Relaxed structures: LiCa2NTe

In LiCa2NTe, a fraction x of the Li atoms was replaced by Na. Every composition used one cell of 15 atoms with 3 of these sites, and the atoms and the lattice relaxed.

LiCa2NTe (started in C2/m), relaxed in PBEsol (Quantum ESPRESSO) (doubtful: it relaxed to a cell whose proportions differ from the given one's by over 8%):
{"group": "P4/mmm", "cell": {"a": 4.831, "c": 4.23}, "sites": [["Ca", "2e", 0, 0.5, 0.5], ["Li", "1a", 0, 0, 0], ["N", "1b", 0, 0, 0.5], ["Te", "1c", 0.5, 0.5, 0]]}

NaLi2Ca6N3Te3 (C2/m), relaxed in PBEsol (Quantum ESPRESSO) (doubtful: it relaxed to a cell whose proportions differ from the given one's by over 8%):
{"group": "C2/m", "cell": {"a": 11.109, "b": 6.807, "c": 8.094, "beta": 95.12}, "sites": [["Ca", "4e", 0.25, 0.25, 0], ["Ca", "8j", 0.0926, 0.2502, 0.3417], ["Li", "4i", 0.155, 0.5, 0.6758], ["N", "2d", 0, 0.5, 0.5], ["N", "4i", 0.1817, 0, 0.1814], ["Na", "2a", 0, 0, 0], ["Te", "2b", 0, 0.5, 0], ["Te", "4i", 0.1599, 0, 0.6741]]}

NaCa2NTe (started in C2/m), relaxed in PBEsol (Quantum ESPRESSO) (doubtful: it relaxed to a cell whose proportions differ from the given one's by over 8%):
{"group": "P4/mmm", "cell": {"a": 4.784, "c": 4.733}, "sites": [["Ca", "2e", 0, 0.5, 0.5], ["N", "1b", 0, 0, 0.5], ["Na", "1a", 0, 0, 0], ["Te", "1c", 0.5, 0.5, 0]]}
